Crystal record: LaHf2Zr (Pmm2)

LaHf2Zr was derived from LuHf2Zr (Pmm2; itself made from HfZr by substitution) by replacing Lu by La.

We optimised the atoms and lattice with plane-wave PBEsol in VASP, keeping the symmetry. For comparison we relaxed it with the machine-learned potential PET-OMat-S.

Computing times, on virtual CPUs of a shared server
Method | k-points | One run
PBEsol (VASP) | 11×7×7 | 69 s on 2 CPUs
PET-OMat-S | n/a | under 1 s on 1 CPU
One run is the wall time to compute the 4-atom cell from scratch, at fixed geometry with those k-points, plus any analysis of its bands, orbitals and charges, which differs between methods.

The density of states is a broadened average over interpolated bands, and can be 20% or more from the value at the Fermi level itself. The Fermi velocity is from interpolated bands, which at times puts it 10 to 20% too low.

The crystal is orthorhombic (Pmm2). Its primitive cell in POSCAR format:
LaHf2Zr
1.0
3.1769 0 0
0 5.2657 0
0 0 5.7931
Zr La Hf
1 1 2
Direct
0.5 0 0.4844
0 0 0.984
0 0.5 0.6581
0.5 0.5 0.2068

Formation energy (eV/atom): PBEsol gives 0.186, PET-OMat-S gives 0.205
Volume per atom (Å³): PBEsol gives 24.23, PET-OMat-S gives 25.40
Bulk modulus (GPa): PET-OMat-S gives 64
Density of states at E_F (states/eV per atom): PBEsol gives 1.18
Shear modulus (GPa): PET-OMat-S gives 33
Debye temperature from elasticity (K): PET-OMat-S gives 209
Highest phonon at Γ (cm⁻¹): PET-OMat-S gives 134
Mean Fermi velocity (10⁵ m/s): PBEsol gives 2.6

It has no band gap in PBEsol, and the states at the Fermi level are mainly Hf d and Zr d. SCAN in the program GPAW has no result, as it didn't converge within the allowed steps.

At 0 K, local-orbital PBE in the program CP2K finds no imaginary vibration at the zone centre. In PBEsol it is unstable against its elements.